Relaxed structures: Cs4Rb4ZnHgBi4

Hydrostatic pressure was applied to Cs4Rb4ZnHgBi4. The atoms and the lattice relaxed at each pressure.

Cs4Rb4ZnHgBi4 (C2/m), relaxed in r2SCAN+D3(BJ):
{"group": "C2/m", "cell": {"a": 21.445, "b": 6.351, "c": 11.013, "beta": 99.98}, "sites": [["Bi", "4i", 0.1208, 0, 0.0379], ["Bi", "4i", 0.1295, 0.5, 0.5439], ["Cs", "4i", 0.1898, 0, 0.3912], ["Cs", "4i", 0.1919, 0.5, 0.9017], ["Hg", "2d", 0, 0.5, 0.5], ["Rb", "4i", 0.0601, 0.5, 0.1873], ["Rb", "4i", 0.0659, 0, 0.6864], ["Zn", "2a", 0, 0, 0]]}

Cs4Rb4ZnHgBi4 (C2/m), at 0.5 GPa, relaxed in HSE06:
{"group": "C2/m", "cell": {"a": 21.312, "b": 6.363, "c": 11.029, "beta": 100.02}, "sites": [["Bi", "4i", 0.1222, 0, 0.0389], ["Bi", "4i", 0.1302, 0.5, 0.544], ["Cs", "4i", 0.1887, 0, 0.3917], ["Cs", "4i", 0.1906, 0.5, 0.9007], ["Hg", "2d", 0, 0.5, 0.5], ["Rb", "4i", 0.065, 0.5, 0.1887], ["Rb", "4i", 0.0704, 0, 0.6886], ["Zn", "2a", 0, 0, 0]]}

Cs4Rb4ZnHgBi4 (C2/m), at 0.5 GPa, relaxed in PBEsol:
{"group": "C2/m", "cell": {"a": 21.036, "b": 6.228, "c": 10.801, "beta": 99.95}, "sites": [["Bi", "4i", 0.1228, 0, 0.0384], ["Bi", "4i", 0.1312, 0.5, 0.5441], ["Cs", "4i", 0.1895, 0, 0.391], ["Cs", "4i", 0.1918, 0.5, 0.901], ["Hg", "2d", 0, 0.5, 0.5], ["Rb", "4i", 0.0618, 0.5, 0.1874], ["Rb", "4i", 0.0673, 0, 0.6871], ["Zn", "2a", 0, 0, 0]]}

Cs4Rb4ZnHgBi4 (C2/m), at 0.5 GPa, relaxed in r2SCAN:
{"group": "C2/m", "cell": {"a": 21.359, "b": 6.313, "c": 10.945, "beta": 99.94}, "sites": [["Bi", "4i", 0.121, 0, 0.038], ["Bi", "4i", 0.1298, 0.5, 0.5441], ["Cs", "4i", 0.19, 0, 0.3912], ["Cs", "4i", 0.1923, 0.5, 0.9019], ["Hg", "2d", 0, 0.5, 0.5], ["Rb", "4i", 0.0596, 0.5, 0.1872], ["Rb", "4i", 0.0654, 0, 0.6863], ["Zn", "2a", 0, 0, 0]]}

Cs4Rb4ZnHgBi4 (C2/m), at 0.5 GPa, relaxed in r2SCAN+D3(BJ):
{"group": "C2/m", "cell": {"a": 21.259, "b": 6.243, "c": 10.835, "beta": 99.95}, "sites": [["Bi", "4i", 0.1212, 0, 0.0375], ["Bi", "4i", 0.1301, 0.5, 0.5438], ["Cs", "4i", 0.1906, 0, 0.3909], ["Cs", "4i", 0.1931, 0.5, 0.9021], ["Hg", "2d", 0, 0.5, 0.5], ["Rb", "4i", 0.0584, 0.5, 0.1866], ["Rb", "4i", 0.0642, 0, 0.6855], ["Zn", "2a", 0, 0, 0]]}

Cs4Rb4ZnHgBi4 (C2/m), at 1 GPa, relaxed in HSE06:
{"group": "C2/m", "cell": {"a": 21.127, "b": 6.266, "c": 10.865, "beta": 100.02}, "sites": [["Bi", "4i", 0.1226, 0, 0.0384], ["Bi", "4i", 0.1307, 0.5, 0.5438], ["Cs", "4i", 0.1893, 0, 0.3912], ["Cs", "4i", 0.1915, 0.5, 0.9009], ["Hg", "2d", 0, 0.5, 0.5], ["Rb", "4i", 0.0633, 0.5, 0.1878], ["Rb", "4i", 0.0689, 0, 0.6876], ["Zn", "2a", 0, 0, 0]]}

Cs4Rb4ZnHgBi4 (C2/m), at 1 GPa, relaxed in PBEsol:
{"group": "C2/m", "cell": {"a": 20.875, "b": 6.135, "c": 10.644, "beta": 99.84}, "sites": [["Bi", "4i", 0.1231, 0, 0.0383], ["Bi", "4i", 0.1317, 0.5, 0.5442], ["Cs", "4i", 0.1901, 0, 0.3907], ["Cs", "4i", 0.1928, 0.5, 0.9013], ["Hg", "2d", 0, 0.5, 0.5], ["Rb", "4i", 0.0602, 0.5, 0.1869], ["Rb", "4i", 0.0657, 0, 0.6865], ["Zn", "2a", 0, 0, 0]]}

Cs4Rb4ZnHgBi4 (C2/m), at 1 GPa, relaxed in r2SCAN:
{"group": "C2/m", "cell": {"a": 21.195, "b": 6.216, "c": 10.786, "beta": 99.89}, "sites": [["Bi", "4i", 0.1213, 0, 0.0374], ["Bi", "4i", 0.1303, 0.5, 0.5439], ["Cs", "4i", 0.1907, 0, 0.3907], ["Cs", "4i", 0.1933, 0.5, 0.902], ["Hg", "2d", 0, 0.5, 0.5], ["Rb", "4i", 0.058, 0.5, 0.1865], ["Rb", "4i", 0.0638, 0, 0.6854], ["Zn", "2a", 0, 0, 0]]}

Cs4Rb4ZnHgBi4 (C2/m), at 1 GPa, relaxed in r2SCAN+D3(BJ):
{"group": "C2/m", "cell": {"a": 21.102, "b": 6.156, "c": 10.675, "beta": 99.76}, "sites": [["Bi", "4i", 0.1215, 0, 0.0379], ["Bi", "4i", 0.1305, 0.5, 0.5446], ["Cs", "4i", 0.1912, 0, 0.391], ["Cs", "4i", 0.194, 0.5, 0.9028], ["Hg", "2d", 0, 0.5, 0.5], ["Rb", "4i", 0.0569, 0.5, 0.1864], ["Rb", "4i", 0.0625, 0, 0.6854], ["Zn", "2a", 0, 0, 0]]}

Cs4Rb4ZnHgBi4 (C2/m), at 1.5 GPa, relaxed in HSE06:
{"group": "C2/m", "cell": {"a": 20.974, "b": 6.182, "c": 10.724, "beta": 99.93}, "sites": [["Bi", "4i", 0.1229, 0, 0.0383], ["Bi", "4i", 0.1312, 0.5, 0.5439], ["Cs", "4i", 0.1899, 0, 0.391], ["Cs", "4i", 0.1924, 0.5, 0.9012], ["Hg", "2d", 0, 0.5, 0.5], ["Rb", "4i", 0.0617, 0.5, 0.1873], ["Rb", "4i", 0.0674, 0, 0.687], ["Zn", "2a", 0, 0, 0]]}

Cs4Rb4ZnHgBi4 (C2/m), at 1.5 GPa, relaxed in PBEsol:
{"group": "C2/m", "cell": {"a": 20.738, "b": 6.057, "c": 10.505, "beta": 99.71}, "sites": [["Bi", "4i", 0.1234, 0, 0.0388], ["Bi", "4i", 0.1321, 0.5, 0.5451], ["Cs", "4i", 0.1907, 0, 0.3912], ["Cs", "4i", 0.1937, 0.5, 0.9023], ["Hg", "2d", 0, 0.5, 0.5], ["Rb", "4i", 0.0588, 0.5, 0.1868], ["Rb", "4i", 0.0642, 0, 0.6864], ["Zn", "2a", 0, 0, 0]]}

Cs4Rb4ZnHgBi4 (C2/m), at 1.5 GPa, relaxed in r2SCAN:
{"group": "C2/m", "cell": {"a": 21.056, "b": 6.135, "c": 10.644, "beta": 99.75}, "sites": [["Bi", "4i", 0.1216, 0, 0.0376], ["Bi", "4i", 0.1306, 0.5, 0.5444], ["Cs", "4i", 0.1914, 0, 0.3907], ["Cs", "4i", 0.1942, 0.5, 0.9026], ["Hg", "2d", 0, 0.5, 0.5], ["Rb", "4i", 0.0566, 0.5, 0.1862], ["Rb", "4i", 0.0624, 0, 0.6851], ["Zn", "2a", 0, 0, 0]]}

Cs4Rb4ZnHgBi4 (C2/m), at 1.5 GPa, relaxed in r2SCAN+D3(BJ):
{"group": "C2/m", "cell": {"a": 20.977, "b": 6.076, "c": 10.541, "beta": 99.66}, "sites": [["Bi", "4i", 0.1217, 0, 0.0379], ["Bi", "4i", 0.1308, 0.5, 0.5448], ["Cs", "4i", 0.1919, 0, 0.391], ["Cs", "4i", 0.1949, 0.5, 0.9032], ["Hg", "2d", 0, 0.5, 0.5], ["Rb", "4i", 0.0555, 0.5, 0.186], ["Rb", "4i", 0.0611, 0, 0.6849], ["Zn", "2a", 0, 0, 0]]}
